Relaxed structures: Hf6C5

One point defect at a time was put into Hf6C5: C vacancy (5-fold site); Hf vacancy (site 1 of 3); Hf vacancy (site 3 of 3). The perfect cell has 33 atoms. Its lattice was held, and the atoms relaxed.

Hf6C5 (R-3m), relaxed in r2SCAN:
{"group": "R-3m", "cell": {"a": 3.582, "c": 42.941}, "sites": [["C", "3a", 0, 0, 0], ["C", "6c", 0, 0, 0.1346], ["C", "6c", 0, 0, 0.2706], ["Hf", "6c", 0, 0, 0.0832], ["Hf", "6c", 0, 0, 0.1918], ["Hf", "6c", 0, 0, 0.3609]]}

A neutral C vacancy (5-fold site) in Hf6C5 (R-3m), 33-atom cell, relaxed in r2SCAN:
32
Lattice="5.3729 3.102 0 0 -6.2041 0 -1.791 -1.034 -14.3137" pbc="T T T"
Hf 1.791 -3.103 -13.369
Hf 3.581 0.001 -13.369
Hf 0 0 -13.028
C 0 -2.11 -12.885
C 3.546 -2.047 -12.885
C 1.827 1.055 -12.881
Hf -0.001 -2.126 -10.718
Hf 3.531 -2.04 -10.718
Hf 1.841 1.063 -10.715
C -0.004 -0.002 -9.931
C 1.791 -3.098 -9.774
C 3.585 -0.002 -9.774
Hf 0.003 -4.138 -8.342
Hf 1.791 -1.031 -8.342
Hf 3.579 2.066 -8.342
C 0 -2.065 -7.165
C 3.584 -2.07 -7.165
C 1.79 1.034 -7.144
Hf 1.792 -3.048 -5.97
Hf -0.046 -0.026 -5.971
Hf 3.629 -0.026 -5.97
C -0.03 -4.116 -4.519
C 1.793 -1.07 -4.519
C 3.611 2.085 -4.52
Hf 1.791 1.034 -3.701
Hf 0.001 -2.067 -3.525
Hf 3.583 -2.068 -3.525
C -0.001 -2.069 -1.279
C 3.581 -2.068 -1.279
Hf 0.234 -4.273 -1.187
Hf 1.79 -0.763 -1.187
Hf 3.347 1.932 -1.187

A neutral C vacancy (5-fold site) in Hf6C5 (R-3m), 33-atom cell, relaxed in PBEsol:
32
Lattice="5.3781 3.1051 0 0 -6.2101 0 -1.7927 -1.035 -13.9891" pbc="T T T"
Hf 1.792 -3.106 -13.01
Hf 3.585 0 -13.01
C 0 -2.09 -12.68
C 3.568 -2.06 -12.68
Hf 0 0 -12.656
C 1.81 1.045 -12.679
Hf -0.001 -2.133 -10.48
Hf 3.53 -2.039 -10.48
Hf 1.848 1.067 -10.478
C -0.002 -0.001 -9.719
C 1.792 -3.102 -9.558
C 3.588 -0.002 -9.558
Hf 0.002 -4.149 -8.164
Hf 1.786 -1.028 -8.164
Hf 3.589 2.072 -8.163
C 0 -2.069 -7.012
C 3.586 -2.071 -7.012
C 1.794 1.036 -6.984
Hf 1.793 -3.052 -5.834
Hf -0.045 -0.026 -5.832
Hf 3.632 -0.026 -5.834
C -0.025 -4.124 -4.414
C 1.794 -1.065 -4.414
C 3.609 2.084 -4.415
Hf 1.794 1.036 -3.619
Hf 0 -2.07 -3.447
Hf 3.585 -2.07 -3.447
C 0 -2.071 -1.224
C 3.584 -2.07 -1.224
Hf 0.222 -4.269 -1.122
Hf 1.792 -0.778 -1.122
Hf 3.363 1.942 -1.122

A neutral Hf vacancy (site 1 of 3) in Hf6C5 (R-3m), 33-atom cell, relaxed in r2SCAN:
32
Lattice="5.3729 3.102 0 0 -6.2041 0 -1.791 -1.034 -14.3137" pbc="T T T"
Hf 1.789 -3.103 -13.061
Hf -0.002 -0.002 -13.061
C -0.076 -2.112 -12.982
C 3.581 -1.985 -12.98
C 1.863 0.991 -12.98
Hf -0.084 -2.116 -10.822
Hf 3.582 -1.972 -10.822
Hf 1.874 0.986 -10.822
C 1.791 -3.102 -9.968
C 0 0 -9.968
C 3.582 0 -9.768
Hf 0.001 -4.129 -8.398
Hf 1.786 -1.037 -8.399
Hf 3.588 2.066 -8.398
C -0.002 -2.069 -7.182
C 3.582 -2.064 -7.209
C 1.795 1.033 -7.209
Hf 0.001 -6.152 -5.991
Hf 1.836 -3.128 -5.991
Hf 3.538 -0.025 -5.983
C -0.001 -4.196 -4.498
C 3.529 -4.107 -4.498
C 1.847 -1.002 -4.494
Hf 0.002 -2.067 -3.703
Hf 1.791 -5.168 -3.497
Hf 3.584 -2.069 -3.497
C -0.001 -2.069 -1.672
C 3.582 -2.068 -1.246
C 1.791 1.034 -1.246
Hf 0 -4.018 -0.875
Hf 1.687 -1.094 -0.877
Hf 3.684 2.008 -0.875

A neutral Hf vacancy (site 1 of 3) in Hf6C5 (R-3m), 33-atom cell, relaxed in PBEsol:
32
Lattice="5.3781 3.1051 0 0 -6.2101 0 -1.7927 -1.035 -13.9891" pbc="T T T"
Hf 1.791 -3.105 -12.751
Hf -0.001 -0.001 -12.751
C -0.078 -2.115 -12.712
C 3.585 -1.984 -12.709
C 1.867 0.991 -12.709
Hf -0.092 -2.123 -10.559
Hf 3.586 -1.966 -10.558
Hf 1.883 0.983 -10.558
C 1.791 -3.104 -9.733
C 0 -0.001 -9.733
C 3.586 0 -9.522
Hf 0.012 -4.138 -8.209
Hf 3.593 -4.131 -8.209
Hf 1.775 -1.045 -8.21
C -0.002 -2.071 -7.005
C 3.586 -2.066 -7.043
C 1.796 1.034 -7.043
Hf 0.001 -6.153 -5.852
Hf 1.843 -3.133 -5.852
Hf 3.536 -0.028 -5.85
C -0.001 -4.203 -4.401
C 3.531 -4.109 -4.401
C 1.851 -1.001 -4.399
Hf 0 -2.07 -3.645
Hf 3.587 -2.069 -3.421
Hf 1.794 1.036 -3.421
C -0.002 -2.071 -1.629
C 3.585 -2.07 -1.183
C 1.793 1.034 -1.183
Hf 0 -4.025 -0.889
Hf 1.691 -1.094 -0.891
Hf 3.685 2.013 -0.889

A neutral Hf vacancy (site 3 of 3) in Hf6C5 (R-3m), 33-atom cell, relaxed in r2SCAN:
32
Lattice="5.3729 3.102 0 0 -6.2041 0 -1.791 -1.034 -14.3137" pbc="T T T"
Hf 1.765 -3.083 -13.09
Hf 0.021 0.012 -13.089
Hf 3.585 -0.032 -13.09
C -0.025 -2.054 -12.913
C 3.581 -2.097 -12.913
C 1.815 1.048 -12.918
Hf 3.581 -2.217 -10.656
Hf -0.13 -1.994 -10.656
Hf 1.919 1.108 -10.658
C 1.65 -3.022 -10.054
C 3.581 -0.162 -10.054
C 0.139 0.08 -10.056
Hf 0 -4.137 -8.369
Hf 1.79 -1.033 -8.369
C 0.137 -2.146 -7.179
C 3.582 -1.911 -7.179
C 1.655 0.956 -7.181
Hf 1.925 -3.18 -6.064
Hf -0.132 -0.076 -6.061
Hf 3.582 0.155 -6.064
C 3.583 2.068 -4.647
C 0.001 -4.137 -4.384
C 1.79 -1.032 -4.384
Hf -0.008 -2.065 -3.581
Hf 3.581 -2.076 -3.581
Hf 1.801 1.04 -3.58
C 0 -2.071 -1.35
C 3.579 -2.066 -1.35
C 1.794 1.036 -1.349
Hf 0 -4.14 -1.009
Hf 1.787 -1.032 -1.009
Hf 3.586 2.071 -0.988

A neutral Hf vacancy (site 3 of 3) in Hf6C5 (R-3m), 33-atom cell, relaxed in PBEsol:
32
Lattice="5.3781 3.1051 0 0 -6.2101 0 -1.7927 -1.035 -13.9891" pbc="T T T"
Hf 1.762 -3.083 -12.765
Hf 0.026 0.015 -12.765
Hf 3.589 -0.038 -12.765
C -0.03 -2.053 -12.666
C 3.585 -2.104 -12.666
C 1.821 1.052 -12.666
Hf 3.585 -2.239 -10.407
Hf -0.147 -1.986 -10.407
Hf 1.938 1.119 -10.406
C 1.641 -3.018 -9.833
C 3.585 -0.175 -9.833
C 0.151 0.087 -9.834
Hf 0 -4.141 -8.204
Hf 1.792 -1.034 -8.204
C 0.125 -2.142 -7.027
C 3.586 -1.926 -7.027
C 1.669 0.964 -7.03
Hf 1.93 -3.185 -5.934
Hf -0.133 -0.077 -5.929
Hf 3.585 0.158 -5.934
C 3.587 2.071 -4.532
C 0.002 -4.143 -4.291
C 1.791 -1.032 -4.291
Hf -0.005 -2.07 -3.497
Hf 3.583 -2.074 -3.497
Hf 1.802 1.04 -3.495
C -0.001 -2.078 -1.257
C 3.578 -2.067 -1.257
C 1.801 1.04 -1.255
Hf 0 -4.149 -1.004
Hf 1.785 -1.031 -1.004
Hf 3.594 2.075 -0.979
